Crystal record: Hf2PtRuSi2 (Pmn21)

Hf2PtRuSi2 was built from Hf2PtPdSi2 (Pmn21; itself made from HfPdSi by substitution) by replacing Pd by Ru.

VASP relaxed the cell in PBEsol, with PBE PAW potentials (Si, Ru_pv, Hf_pv, Pt), a 450 eV cutoff, Gaussian smearing of 0.1 eV. A copy was also relaxed with the machine-learned potential PET-OMat-S.

Computing times, on virtual CPUs of a shared server
Method | k-points | One run
PBEsol (VASP) | 8×5×4 | 88 s on 4 CPUs
r2SCAN (VASP) | 8×5×4 | 2.3 min on 12 CPUs
PET-OMat-S | n/a | under 1 s on 1 CPU
One run is the wall time to compute the 12-atom cell from scratch, at fixed geometry with those k-points, plus any analysis of its bands, orbitals and charges, which differs between methods.

The density of states is a broadened average over interpolated bands, and can be 20% or more from the value at the Fermi level itself.

{"space_group": "Pmn21 (No. 31)", "abc_angstrom": [3.901, 6.479, 7.396], "angles": [90, 90, 90], "sites": [["Si", "2a", 0, 0.5234, 0.3804], ["Si", "2a", 0, 0.0218, 0.1201], ["Ru", "2a", 0, 0.3972, 0.0654], ["Hf", "2a", 0, 0.7627, 0.8171], ["Hf", "2a", 0, 0.2782, 0.6818], ["Pt", "2a", 0, 0.904, 0.4351]]}

Property | Method and value
Formation energy (eV/atom) | PBEsol gives −1.065, PET-OMat-S gives −1.013
Volume per atom (Å³) | PBEsol gives 15.58, PET-OMat-S gives 16.03
Bulk modulus (GPa) | PET-OMat-S gives 193
Density of states within 0.4 eV of E_F (states/eV per atom) | PBEsol gives 0.54

It has no band gap in PBEsol, and the states at the Fermi level are mainly Hf d and Ru d.

At 0 K, PET-OMat-S finds no imaginary vibration in a supercell of 48 atoms.